Relaxed structures: Cs2IBr

Biaxial strain was applied to Cs2IBr in the (001) plane. Positive strain is tensile. The atoms and the rest of the lattice relaxed, so that the only stress is the imposed one.

Cs2IBr (Fm-3m), -1.6% biaxial strain in the (001) plane, relaxed in PBEsol (VASP):
{"group": "I4/mmm", "cell": {"a": 6.116, "c": 8.873}, "sites": [["Br", "2a", 0, 0, 0], ["Cs", "4d", 0, 0.5, 0.25], ["I", "2b", 0, 0, 0.5]]}

Cs2IBr (Fm-3m), -0.8% biaxial strain in the (001) plane, relaxed in PBEsol (VASP):
{"group": "I4/mmm", "cell": {"a": 6.165, "c": 8.83}, "sites": [["Br", "2a", 0, 0, 0], ["Cs", "4d", 0, 0.5, 0.25], ["I", "2b", 0, 0, 0.5]]}

Cs2IBr (Fm-3m), +0.8% biaxial strain in the (001) plane, relaxed in PBEsol (VASP):
{"group": "I4/mmm", "cell": {"a": 6.265, "c": 8.752}, "sites": [["Br", "2a", 0, 0, 0], ["Cs", "4d", 0, 0.5, 0.25], ["I", "2b", 0, 0, 0.5]]}

Cs2IBr (Fm-3m), +1.6% biaxial strain in the (001) plane, relaxed in PBEsol (VASP):
{"group": "I4/mmm", "cell": {"a": 6.314, "c": 8.718}, "sites": [["Br", "2a", 0, 0, 0], ["Cs", "4d", 0, 0.5, 0.25], ["I", "2b", 0, 0, 0.5]]}

Cs2IBr (Fm-3m), +1.6% biaxial strain in the (001) plane, other dimensions held, relaxed in PBEsol (VASP):
{"group": "I4/mmm", "cell": {"a": 6.314, "c": 8.789}, "sites": [["Br", "2a", 0, 0, 0], ["Cs", "4d", 0, 0.5, 0.25], ["I", "2b", 0, 0, 0.5]]}
